Relaxed structures: In6AlAs7

One point defect at a time was put into In6AlAs7: As vacancy (site 2 of 4); As-on-In antisite (site 2 of 3); As interstitial. The perfect cell has 28 atoms. Its lattice was held, and the atoms relaxed.

A neutral As vacancy (site 2 of 4) in In6AlAs7 (I-4m2), 28-atom cell, spin-polarized, relaxed in PBEsol:
27
Lattice="4.266 4.266 0 4.266 -4.266 0 -2.133 -2.133 -21.0399" pbc="T T T"
In 4.263 -1.917 -19.693
In -0.003 -2.012 -19.6
As 4.262 -4.092 -18.108
As 4.265 0.13 -18.036
In 2.157 -4.176 -16.504
In 2.103 0.089 -16.509
As 2.126 -2.057 -14.935
As 6.401 -2.062 -14.936
In -0.003 -2.14 -13.368
In 4.264 -2.128 -13.376
As -0.009 -0.014 -11.79
As 4.271 -0.018 -11.781
Al 2.128 -0.064 -10.467
Al 6.399 -0.056 -10.436
As 2.13 -2.189 -9.111
As 2.131 2.036 -9.113
In 4.264 -2.251 -7.53
In 4.263 2.013 -7.529
As 4.017 -4.402 -5.926
As 4.51 -0.136 -5.925
In 2.13 -0.589 -5.024
In 6.397 -0.64 -3.847
As 2.13 -2.293 -3.083
In 4.388 -1.822 -1.775
In 4.139 2.445 -1.776
As 4.312 -3.977 -0.182
As 4.215 0.289 -0.182

A neutral As-on-In antisite (site 2 of 3) in In6AlAs7 (I-4m2), 28-atom cell, relaxed in PBEsol:
28
Lattice="4.266 4.266 0 4.266 -4.266 0 -2.133 -2.133 -21.0399" pbc="T T T"
In 0 -2.133 -19.51
In 4.266 -2.133 -19.51
As 4.262 -4.266 -17.975
As 4.27 0 -17.975
In 2.133 -4.266 -16.433
In 2.133 0 -16.438
As 2.133 -2.132 -14.903
As 2.133 2.132 -14.903
In 0 -2.133 -13.368
In 4.266 -2.133 -13.367
As 0 0 -11.818
As 4.266 0 -11.818
Al 2.133 -4.266 -10.519
Al 2.133 0 -10.519
As 2.133 -2.133 -9.219
As 2.133 2.133 -9.219
In 4.266 -2.133 -7.674
In 4.266 2.133 -7.671
As 4.266 -4.262 -6.134
As 4.266 -0.004 -6.134
In 2.133 0 -4.6
In 6.399 0 -4.6
As 2.112 -2.133 -3.047
As 2.154 2.133 -3.047
In 4.266 -2.133 -1.535
As 4.266 2.133 -1.535
As 4.266 0.022 -0.023
As 4.266 4.244 -0.023

A neutral As interstitial in In6AlAs7 (I-4m2), 28-atom cell, relaxed in PBEsol:
29
Lattice="4.266 4.266 0 4.266 -4.266 0 -2.133 -2.133 -21.0399" pbc="T T T"
In -0.028 -1.663 -19.759
In 4.187 -1.913 -19.662
As 4.377 0.381 -18.39
As 3.816 -3.973 -18.037
In 2.006 0.196 -17.342
In 1.581 -4.414 -16.204
As 3.089 -0.461 -15.12
As 2.157 1.885 -14.699
As 2.152 -2.561 -14.379
In 4.401 -2.41 -12.993
In -0.06 -2.198 -13.04
As 4.296 -0.15 -11.618
As 0.071 -0.179 -11.414
Al 2.238 -0.142 -10.265
Al 6.393 -0.097 -10.307
As 2.157 2.036 -9.072
As 2.176 -2.25 -9.03
In 4.288 2.139 -7.572
In 4.306 -2.179 -7.539
As 4.269 0.005 -6.102
As 0.006 -0.02 -6.042
In 2.156 0.11 -4.595
In 6.378 0.063 -4.593
As 2.146 -2.032 -3.147
As 6.341 -2.037 -3.069
In 4.278 2.335 -1.699
In 4.196 -1.976 -1.563
As 4.24 0.244 -0.18
As 4.202 -4.132 -0.109
